Crystal record: HgRhNiIn (F-43m)

HgRhNiIn was built from MgRhNiIn (F-43m) by replacing Mg by Hg.

The geometry is from r2SCAN (our DFT code, 500 eV cutoff) under symmetry constraints. Values from the hybrid HSE06 (our DFT code), the machine-learned potential MACE-MPA-0 and rVV10 (VASP) follow a separate relaxation.

Computing times, on virtual CPUs of a shared AMD EPYC server
Method | k-points | One run
r2SCAN (our DFT code) | 10×10×10 | 29 s on 1 CPU
r2SCAN (GPAW) | 10×10×10 | not given
rVV10 (VASP) | 10×10×10 | not given
MS-B86bl (VASP) | 10×10×10 | not given
r2SCAN+rVV10 (our DFT code) | 10×10×10 | 18 s on 1 CPU
HSE06 (our DFT code) | 8×8×8 | 34 s on 4 CPUs
MACE-MPA-0 | n/a | under 1 s on 1 CPU
One run is the wall time to compute the 4-atom cell from scratch, at fixed geometry with those k-points, plus any analysis of its bands, orbitals and charges, which differs between methods.

The properties listed below are for a state with no moment on Ni. The Fermi velocity is from interpolated bands, which at times puts it 10 to 20% too low. HSE06 tends to make a metal's bands too wide and its moments too large, so a GGA is often nearer to measurement. The density of states is a broadened average over interpolated bands, and can be 20% or more from the value at the Fermi level itself.

{"space_group": "F-43m (No. 216)", "abc_angstrom": [6.34, 6.34, 6.34], "angles": [90, 90, 90], "sites": [["Hg", "4a", 0, 0, 0], ["Ni", "4c", 0.25, 0.25, 0.25], ["Rh", "4d", 0.25, 0.25, 0.75], ["In", "4b", 0, 0, 0.5]]}

Property | r2SCAN | HSE06 | MACE-MPA-0 | rVV10
Formation energy (eV/atom) | −0.064 | −0.175 | −0.037 | 0.021
Volume per atom (Å³) | 15.93 | 15.89 | 16.49 | 16.97
Bulk modulus (GPa) | n/a | n/a | 131 | n/a
Density of states at E_F (states/eV per atom) | 0.61 | 0.48 | n/a | 0.67
Highest phonon at Γ (cm⁻¹) | 177 | 177 | 158 | 164
Mean Fermi velocity (10⁵ m/s) | 4.7 | 5.9 | n/a | 4.3

It has no band gap in r2SCAN, and the states at the Fermi level are mainly Ni d and Rh d. It has none in HSE06 either.

At 0 K, r2SCAN finds no imaginary vibration at the zone centre, though PBEsol in our DFT code finds it unstable against strain.